Relaxed structures: MnFe3Co2Ni4

In MnFe3Co2Ni4, every Ni atom was replaced by Pd or Pt. Each began in the structure of MnFe3Co2Ni4, and the atoms and the lattice relaxed within its symmetry.

MnFe3Co2Ni4 (Pmm2), spin-polarized, relaxed in r2SCAN:
{"group": "Pmm2", "cell": {"a": 2.525, "b": 3.542, "c": 12.7}, "sites": [["Co", "1a", 0, 0, 0.1075], ["Co", "1a", 0, 0, 0.4991], ["Fe", "1a", 0, 0, 0.303], ["Fe", "1a", 0, 0, 0.6925], ["Fe", "1a", 0, 0, 0.8927], ["Mn", "1d", 0.5, 0.5, 0.0056], ["Ni", "1d", 0.5, 0.5, 0.2056], ["Ni", "1d", 0.5, 0.5, 0.4036], ["Ni", "1d", 0.5, 0.5, 0.5948], ["Ni", "1d", 0.5, 0.5, 0.7956]]}

MnFe3Co2Pd4 (Pmm2), spin-polarized, relaxed in PBEsol (doubtful):
{"group": "Pmm2", "cell": {"a": 2.61, "b": 3.675, "c": 13.095}, "sites": [["Co", "1a", 0, 0, 0.0903], ["Co", "1a", 0, 0, 0.4997], ["Fe", "1a", 0, 0, 0.2968], ["Fe", "1a", 0, 0, 0.7015], ["Fe", "1a", 0, 0, 0.9108], ["Mn", "1d", 0.5, 0.5, 0.0018], ["Pd", "1d", 0.5, 0.5, 0.1923], ["Pd", "1d", 0.5, 0.5, 0.399], ["Pd", "1d", 0.5, 0.5, 0.6009], ["Pd", "1d", 0.5, 0.5, 0.8071]]}

MnFe3Co2Pt4 (Pmm2), spin-polarized, relaxed in PBEsol (doubtful):
{"group": "Pmm2", "cell": {"a": 2.643, "b": 3.655, "c": 13.212}, "sites": [["Co", "1a", 0, 0, 0.0897], ["Co", "1a", 0, 0, 0.4999], ["Fe", "1a", 0, 0, 0.2959], ["Fe", "1a", 0, 0, 0.7023], ["Fe", "1a", 0, 0, 0.9114], ["Mn", "1d", 0.5, 0.5, 0.0015], ["Pt", "1d", 0.5, 0.5, 0.1906], ["Pt", "1d", 0.5, 0.5, 0.3987], ["Pt", "1d", 0.5, 0.5, 0.6013], ["Pt", "1d", 0.5, 0.5, 0.8086]]}

MnFe3Co2Pt4 (Pmm2), held on the lattice of MnFe3Co2Ni4, spin-polarized, relaxed in r2SCAN:
{"group": "Pmm2", "cell": {"a": 2.525, "b": 3.542, "c": 12.7}, "sites": [["Co", "1a", 0, 0, 0.0884], ["Co", "1a", 0, 0, 0.5001], ["Fe", "1a", 0, 0, 0.2958], ["Fe", "1a", 0, 0, 0.7031], ["Fe", "1a", 0, 0, 0.9071], ["Mn", "1d", 0.5, 0.5, 0.0033], ["Pt", "1d", 0.5, 0.5, 0.1935], ["Pt", "1d", 0.5, 0.5, 0.4001], ["Pt", "1d", 0.5, 0.5, 0.601], ["Pt", "1d", 0.5, 0.5, 0.8076]]}

MnFe3Co2Pt4 (Pmm2), held on the lattice of MnFe3Co2Ni4, spin-polarized, relaxed in PBEsol (doubtful):
{"group": "Pmm2", "cell": {"a": 2.443, "b": 3.533, "c": 12.248}, "sites": [["Co", "1a", 0, 0, 0.0902], ["Co", "1a", 0, 0, 0.4999], ["Fe", "1a", 0, 0, 0.2943], ["Fe", "1a", 0, 0, 0.7052], ["Fe", "1a", 0, 0, 0.9105], ["Mn", "1d", 0.5, 0.5, 0.0003], ["Pt", "1d", 0.5, 0.5, 0.1915], ["Pt", "1d", 0.5, 0.5, 0.3978], ["Pt", "1d", 0.5, 0.5, 0.602], ["Pt", "1d", 0.5, 0.5, 0.8083]]}
